Monoclinic AgSbS2 from first principles

The starting structure is a calculated one from the Alexandria database (agm005592860).

Method
VASP relaxed the cell in HSE06, with PBE PAW potentials (S, Ag, Sb_GW), a 450 eV cutoff, Gaussian smearing of 0.02 eV, 25% exact exchange screened at 0.2 1/Å, Pulay mixing, and energies, forces and stresses corrected to twice the k-points along each axis by r2SCAN's change. A copy was also relaxed with r2SCAN (VASP).

Computing times, on virtual CPUs of a shared Intel Xeon server
Method | k-points | One run
HSE06 (VASP) | 4×3×2 | 20 min on 16 CPUs
r2SCAN (VASP) | 5×4×2 | 4.4 min on 2 CPUs
SCAN (VASP) | 5×4×2 | 11 min on 1 CPU
mTASK (VASP) | 5×4×2 | 6.2 min on 1 CPU
HSEsol (VASP) | 3×3×1 | 5.8 min on 4 CPUs
One run is the wall time to compute the 16-atom cell from scratch, at fixed geometry with those k-points, plus any analysis of its bands, orbitals and charges, which differs between methods. Semilocal runs correct the energies, forces and stresses of HSE06 (VASP) for a coarse k-mesh, and a single run's time leaves them out.

Spin-orbit coupling is left out of the properties listed below, though the crystal holds Sb. The formation energy's elemental references include the S8 molecule. The HSE06 k-mesh is coarse, which can put its gap about 0.05 eV off.

Structure
The crystal is monoclinic (P2/c). Its primitive cell in extended XYZ format, in Å:
16
Lattice="5.6468 0 0.0238 0 5.7877 0 -5.3281 0 10.9596" pbc="T T T"
S 0.326 1.38 1.401
S -0.007 4.407 9.583
S 2.657 1.38 4.103
S -2.338 4.407 6.881
S -2.594 1.82 9.572
S 2.913 3.968 1.412
S 0.249 1.82 6.891
S 0.07 3.968 4.092
Ag -2.638 1.26 6.887
Ag 2.957 4.528 4.096
Ag 0.293 1.26 9.576
Ag 0.026 4.528 1.408
Sb 0.207 1.529 4.147
Sb 0.112 4.259 6.836
Sb 2.776 1.529 1.356
Sb -2.457 4.259 9.627

Stability
At 0 K, PBEsol in the program VASP finds no imaginary vibration at the zone centre, though the machine-learned potential PET-OMAD-S finds it unstable, with imaginary vibration in a supercell of 64 atoms (down to 55i cm⁻¹).

Properties
Property | Method and value
Band gap (eV) | HSE06 gives 1.36, r2SCAN gives 0.86
Formation energy (eV/atom) | HSE06 gives −0.198, r2SCAN gives −0.238
Volume per atom (Å³) | HSE06 gives 22.43, r2SCAN gives 22.27

In HSE06 the gap is indirect. The machine-learned potential PET-OMAD-S disagrees on the volume per atom, giving 20.69 Å³.

Experiment
A sample of this composition has been made, with a cell that fits Fm-3m (Razmara et al., 2011).